Relaxed structures: ScPdSb

In ScPdSb, every Sb atom was replaced by P or As. Each began in the structure of ScPdSb, and the atoms and the lattice relaxed within its symmetry.

ScPdSb (F-43m), relaxed in mBEEF (VASP):
{"group": "F-43m", "cell": {"a": 6.317}, "sites": [["Pd", "4c", 0.25, 0.25, 0.25], ["Sb", "4b", 0, 0, 0.5], ["Sc", "4a", 0, 0, 0]]}

ScPdSb (F-43m), relaxed in vdW-DF-cx (SIESTA):
{"group": "F-43m", "cell": {"a": 6.33}, "sites": [["Pd", "4c", 0.25, 0.25, 0.25], ["Sb", "4b", 0, 0, 0.5], ["Sc", "4a", 0, 0, 0]]}

ScPdP (F-43m), relaxed in WC (GPAW):
{"group": "F-43m", "cell": {"a": 5.937}, "sites": [["P", "4b", 0, 0, 0.5], ["Pd", "4c", 0.25, 0.25, 0.25], ["Sc", "4a", 0, 0, 0]]}

ScPdP (F-43m), relaxed in mBEEF (VASP):
{"group": "F-43m", "cell": {"a": 5.976}, "sites": [["P", "4b", 0, 0, 0.5], ["Pd", "4c", 0.25, 0.25, 0.25], ["Sc", "4a", 0, 0, 0]]}

ScPdP (F-43m), relaxed in vdW-DF-cx (SIESTA):
{"group": "F-43m", "cell": {"a": 5.958}, "sites": [["P", "4b", 0, 0, 0.5], ["Pd", "4c", 0.25, 0.25, 0.25], ["Sc", "4a", 0, 0, 0]]}

ScPdAs (F-43m), relaxed in WC (GPAW):
{"group": "F-43m", "cell": {"a": 6.065}, "sites": [["As", "4b", 0, 0, 0.5], ["Pd", "4c", 0.25, 0.25, 0.25], ["Sc", "4a", 0, 0, 0]]}

ScPdAs (F-43m), relaxed in mBEEF (VASP):
{"group": "F-43m", "cell": {"a": 6.086}, "sites": [["As", "4b", 0, 0, 0.5], ["Pd", "4c", 0.25, 0.25, 0.25], ["Sc", "4a", 0, 0, 0]]}

ScPdAs (F-43m), relaxed in vdW-DF-cx (SIESTA):
{"group": "F-43m", "cell": {"a": 6.094}, "sites": [["As", "4b", 0, 0, 0.5], ["Pd", "4c", 0.25, 0.25, 0.25], ["Sc", "4a", 0, 0, 0]]}

ScPdAs (F-43m), held on the lattice of ScPdSb, relaxed in r2SCAN (VASP):
{"group": "F-43m", "cell": {"a": 6.348}, "sites": [["As", "4b", 0, 0, 0.5], ["Pd", "4c", 0.25, 0.25, 0.25], ["Sc", "4a", 0, 0, 0]]}

ScPdAs (F-43m), held on the lattice of ScPdSb, relaxed in PBEsol (Quantum ESPRESSO):
{"group": "F-43m", "cell": {"a": 6.292}, "sites": [["As", "4b", 0, 0, 0.5], ["Pd", "4c", 0.25, 0.25, 0.25], ["Sc", "4a", 0, 0, 0]]}

ScPdAs (F-43m), held on the lattice of ScPdSb, relaxed in WC (GPAW):
{"group": "F-43m", "cell": {"a": 6.296}, "sites": [["As", "4b", 0, 0, 0.5], ["Pd", "4c", 0.25, 0.25, 0.25], ["Sc", "4a", 0, 0, 0]]}

ScPdAs (F-43m), held on the lattice of ScPdSb, relaxed in mBEEF (VASP):
{"group": "F-43m", "cell": {"a": 6.317}, "sites": [["As", "4b", 0, 0, 0.5], ["Pd", "4c", 0.25, 0.25, 0.25], ["Sc", "4a", 0, 0, 0]]}

ScPdAs (F-43m), held on the lattice of ScPdSb, relaxed in vdW-DF-cx (SIESTA):
{"group": "F-43m", "cell": {"a": 6.33}, "sites": [["As", "4b", 0, 0, 0.5], ["Pd", "4c", 0.25, 0.25, 0.25], ["Sc", "4a", 0, 0, 0]]}
